Relaxed structures: ZrTiC2

In ZrTiC2, every Ti atom was replaced by Al or Hf. Each began in the structure of ZrTiC2, and the atoms and the lattice relaxed within its symmetry.

ZrAlC2 (P4/mmm), relaxed in PBE (VASP):
{"group": "P4/mmm", "cell": {"a": 3.248, "c": 4.468}, "sites": [["Al", "1a", 0, 0, 0], ["C", "1b", 0, 0, 0.5], ["C", "1c", 0.5, 0.5, 0], ["Zr", "1d", 0.5, 0.5, 0.5]]}

ZrHfC2 (P4/mmm), held on the lattice of ZrTiC2, relaxed in PBE (VASP):
{"group": "P4/mmm", "cell": {"a": 3.219, "c": 4.532}, "sites": [["C", "1b", 0, 0, 0.5], ["C", "1c", 0.5, 0.5, 0], ["Hf", "1a", 0, 0, 0], ["Zr", "1d", 0.5, 0.5, 0.5]]}
